Relaxed structures: TaNbN2

In TaNbN2, a fraction x of the Nb atoms was replaced by V. Every composition used one cell of 8 atoms with 2 of these sites, and the atoms and the lattice relaxed.

TaNbN2 (Amm2), relaxed in r2SCAN (VASP):
{"group": "Amm2", "cell": {"a": 2.947, "b": 5.767, "c": 10.205}, "sites": [["N", "4d", 0, 0.2488, 0.5833], ["N", "4e", 0.5, 0.2471, 0.8334], ["Nb", "2a", 0, 0, 0.4159], ["Nb", "2b", 0.5, 0, 0.1669], ["Ta", "2a", 0, 0, 0.9174], ["Ta", "2b", 0.5, 0, 0.6665]]}

Ta2NbVN4 (Amm2), relaxed in PBE (VASP):
{"group": "Amm2", "cell": {"a": 2.919, "b": 5.673, "c": 10.077}, "sites": [["N", "4d", 0, 0.2464, 0.581], ["N", "4e", 0.5, 0.2463, 0.3357], ["Nb", "2b", 0.5, 0, 0.1704], ["Ta", "2a", 0, 0, 0.9175], ["Ta", "2b", 0.5, 0, 0.6637], ["V", "2a", 0, 0, 0.415]]}

TaVN2 (Amm2), relaxed in r2SCAN (VASP):
{"group": "Amm2", "cell": {"a": 2.864, "b": 5.532, "c": 9.875}, "sites": [["N", "4d", 0, 0.2469, 0.0842], ["N", "4e", 0.5, 0.2409, 0.333], ["Ta", "2a", 0, 0, 0.9205], ["Ta", "2b", 0.5, 0, 0.664], ["V", "2a", 0, 0, 0.4117], ["V", "2b", 0.5, 0, 0.1693]]}

TaVN2 (Amm2), relaxed in PBE (VASP):
{"group": "Amm2", "cell": {"a": 2.875, "b": 5.553, "c": 9.915}, "sites": [["N", "4d", 0, 0.2468, 0.0843], ["N", "4e", 0.5, 0.2409, 0.333], ["Ta", "2a", 0, 0, 0.9204], ["Ta", "2b", 0.5, 0, 0.664], ["V", "2a", 0, 0, 0.4119], ["V", "2b", 0.5, 0, 0.1692]]}
